Monoclinic Be2Ge2As3P from first principles

Be2Ge2As3P was built from BeGeAs2 (R3m; itself made from AlAs by substitution) by replacing 25% of the As by P in an ordered pattern.

Structure relaxed by PBE in the program GPAW. Relaxed separately: the machine-learned potential PET-OMat-S.

Computing times, on virtual CPUs of a shared server
Method | k-points | One run
PBE (GPAW) | 9×6×6 | 77 s on 2 CPUs
PET-OMat-S | n/a | under 1 s on 1 CPU
One run is the wall time to compute the 8-atom cell from scratch, at fixed geometry with those k-points, plus any analysis of its bands, orbitals and charges, which differs between methods.

The density of states is a broadened average over interpolated bands, and can be 20% or more from the value at the Fermi level itself. The formation energy's elemental references include orthorhombic P.

Property | Method and value
Formation energy (eV/atom) | PBE gives −0.153, PET-OMat-S gives −0.150
Volume per atom (Å³) | PBE gives 19.79, PET-OMat-S gives 19.75
Bulk modulus (GPa) | PET-OMat-S gives 67
Density of states within 0.4 eV of E_F (states/eV per atom) | PBE gives 0.06

It has no band gap in PBE.

At 0 K, PET-OMat-S finds no imaginary vibration in a supercell of 64 atoms.

The crystal is monoclinic (Pm). Its primitive cell in POSCAR format:
Be2Ge2As3P
1.0
1.9112 3.3102 0
-1.9124 1.1042 6.2547
5.7355 -3.3114 -0.0007
Be Ge P As
2 2 1 3
Direct
0.5 0.9692 0.499
0 0.9722 0.981
0 0.5273 0.5092
0.5 0.5276 0.0093
0 0.8992 0.6326
0.5 0.9116 0.1378
0 0.3464 0.1142
0.5 0.3464 0.6168